Relaxed structures: Hf5CN4

A uniaxial stress strained Hf5CN4 along [1-100]. Positive strain is tensile. Indices refer to the conventional cell of the ordered crystal (R-3m). On the cubic axes of the simpler crystal in which C and N aren't told apart, [1-100] is of the type <211>. The atoms and the rest of the lattice relaxed, so that the only stress is the imposed one.

Hf5CN4 (R-3m), -1.5% uniaxial strain along [1-100], relaxed in PBE (VASP):
{"group": "C2/m", "cell": {"a": 5.506, "b": 3.239, "c": 13.328, "beta": 98.14}, "sites": [["C", "2a", 0, 0, 0], ["Hf", "2d", 0, 0.5, 0.5], ["Hf", "4i", 0.1011, 0, 0.3018], ["Hf", "4i", 0.1994, 0.5, 0.099], ["N", "4i", 0.0981, 0.5, 0.796], ["N", "4i", 0.1997, 0, 0.5998]]}

Hf5CN4 (R-3m), -0.75% uniaxial strain along [1-100], relaxed in PBE (VASP):
{"group": "C2/m", "cell": {"a": 5.548, "b": 3.233, "c": 13.297, "beta": 98.1}, "sites": [["C", "2a", 0, 0, 0], ["Hf", "2d", 0, 0.5, 0.5], ["Hf", "4i", 0.1009, 0, 0.3019], ["Hf", "4i", 0.1995, 0.5, 0.099], ["N", "4i", 0.0983, 0.5, 0.7959], ["N", "4i", 0.1998, 0, 0.5998]]}

Hf5CN4 (R-3m), +0.75% uniaxial strain along [1-100], relaxed in PBE (VASP):
{"group": "C2/m", "cell": {"a": 5.632, "b": 3.221, "c": 13.238, "beta": 98.05}, "sites": [["C", "2a", 0, 0, 0], ["Hf", "2d", 0, 0.5, 0.5], ["Hf", "4i", 0.1004, 0, 0.302], ["Hf", "4i", 0.1998, 0.5, 0.0991], ["N", "4i", 0.0989, 0.5, 0.7957], ["N", "4i", 0.2001, 0, 0.5998]]}

Hf5CN4 (R-3m), +1.5% uniaxial strain along [1-100], relaxed in PBE (VASP):
{"group": "C2/m", "cell": {"a": 5.674, "b": 3.215, "c": 13.211, "beta": 98.03}, "sites": [["C", "2a", 0, 0, 0], ["Hf", "2d", 0, 0.5, 0.5], ["Hf", "4i", 0.1002, 0, 0.302], ["Hf", "4i", 0.2, 0.5, 0.0991], ["N", "4i", 0.0992, 0.5, 0.7956], ["N", "4i", 0.2002, 0, 0.5998]]}

Hf5CN4 (R-3m), +1.5% uniaxial strain along [1-100], other dimensions held, relaxed in PBE (VASP):
{"group": "C2/m", "cell": {"a": 5.674, "b": 3.227, "c": 13.271, "beta": 98.19}, "sites": [["C", "2a", 0, 0, 0], ["Hf", "2d", 0, 0.5, 0.5], ["Hf", "4i", 0.1003, 0, 0.302], ["Hf", "4i", 0.2002, 0.5, 0.099], ["N", "4i", 0.099, 0.5, 0.7955], ["N", "4i", 0.2001, 0, 0.5998]]}
